Y4Au4Si3Ge (Cm)

This crystal was derived from YAuSi (P63mc) by replacing 25% of the Si by Ge in an ordered pattern.

We optimised the atoms and lattice with plane-wave r2SCAN, keeping the symmetry. For comparison we relaxed it with PBEsol and the machine-learned potential PET-OMAD-S.

Computing times, on virtual CPUs of a shared AMD EPYC server
Method | k-points | One run
r2SCAN | 7×7×7 | 3.7 min on 2 CPUs
PBEsol | 7×7×7 | 4 min on 1 CPU
r2SCAN+SOC | 7×7×7 | 6.3 min on 8 CPUs
PET-OMAD-S | n/a | under 1 s on 1 CPU
One run is the wall time to compute the 12-atom cell from scratch, at fixed geometry with those k-points, plus any analysis of its bands, orbitals and charges, which differs between methods.

The density of states is a broadened average over interpolated bands, and can be 20% or more from the value at the Fermi level itself. A review of the runs doubts the density of states, as the average over energy may be far from the value at the Fermi level itself, and can even change the other way.

The crystal is monoclinic (Cm). Its primitive cell in extended XYZ format, in Å:
12
Lattice="-4.3036 0 0 0 7.4498 0.0013 2.1518 -3.7261 -7.7445" pbc="T T T"
Ge -2.152 6.219 -1.708
Si 0 2.467 -1.777
Si 0 -2.477 -5.638
Si -2.152 1.238 -5.658
Y -2.152 -3.713 -7.734
Y 0 -0.012 -7.736
Y -2.152 3.716 -3.876
Y 0 0.009 -3.862
Au -2.152 -1.242 -5.894
Au 0 2.483 -5.911
Au 0 4.905 -2.081
Au -2.152 1.299 -2.051

Property | r2SCAN | PBEsol | PET-OMAD-S
Formation energy (eV/atom) | −0.927 | −0.903 | −0.901
Volume per atom (Å³) | 20.69 | 19.87 | 19.92
Bulk modulus (GPa) | 100 | 102 | 96
Density of states within 0.4 eV of E_F (states/eV per atom) | 0.37 | 0.45 | n/a
Shear modulus (GPa) | 49 | 48 | 46
Debye temperature from elasticity (K) | 286 | 284 | 278

It has no band gap in r2SCAN.

At 0 K, PBEsol finds no imaginary vibration at the zone centre. Its r2SCAN energy of mixing from YAuSi and YAuGe in the P63mc structure is +5 meV/atom.